Relaxed structures: Zr2Fe

The amount of Mn in Zr2Fe was varied, by putting it in place of one Fe atom in cells of 24 and 12 atoms. In each cell the atoms and the lattice relaxed.

Mn substituting for Fe in Zr2Fe (I4/mcm), 12.5% Mn, relaxed in r2SCAN (VASP):
{"group": "I422", "cell": {"a": 8.805, "c": 11.51}, "sites": [["Fe", "2a", 0, 0, 0], ["Fe", "4c", 0, 0.5, 0], ["Fe", "4d", 0, 0.5, 0.25], ["Fe", "4e", 0, 0, 0.248], ["Mn", "2b", 0, 0, 0.5], ["Zr", "16k", 0.0687, 0.2504, 0.8753], ["Zr", "16k", 0.0698, 0.2496, 0.3747]]}

Mn substituting for Fe in Zr2Fe (I4/mcm), 12.5% Mn, relaxed in PBEsol (Quantum ESPRESSO):
{"group": "I422", "cell": {"a": 8.741, "c": 11.294}, "sites": [["Fe", "2a", 0, 0, 0], ["Fe", "4c", 0, 0.5, 0], ["Fe", "4d", 0, 0.5, 0.25], ["Fe", "4e", 0, 0, 0.2482], ["Mn", "2b", 0, 0, 0.5], ["Zr", "16k", 0.0706, 0.2504, 0.8753], ["Zr", "16k", 0.0716, 0.2497, 0.3747]]}

Mn substituting for Fe in Zr2Fe (I4/mcm), 25% Mn, relaxed in r2SCAN (VASP):
{"group": "P422", "cell": {"a": 6.23, "c": 5.758}, "sites": [["Fe", "1b", 0, 0, 0.5], ["Fe", "1c", 0.5, 0.5, 0], ["Fe", "1d", 0.5, 0.5, 0.5], ["Mn", "1a", 0, 0, 0], ["Zr", "8p", 0.1803, 0.3198, 0.2499]]}

Mn substituting for Fe in Zr2Fe (I4/mcm), 25% Mn, relaxed in PBEsol (Quantum ESPRESSO):
{"group": "P422", "cell": {"a": 6.186, "c": 5.644}, "sites": [["Fe", "1b", 0, 0, 0.5], ["Fe", "1c", 0.5, 0.5, 0], ["Fe", "1d", 0.5, 0.5, 0.5], ["Mn", "1a", 0, 0, 0], ["Zr", "8p", 0.1785, 0.322, 0.25]]}
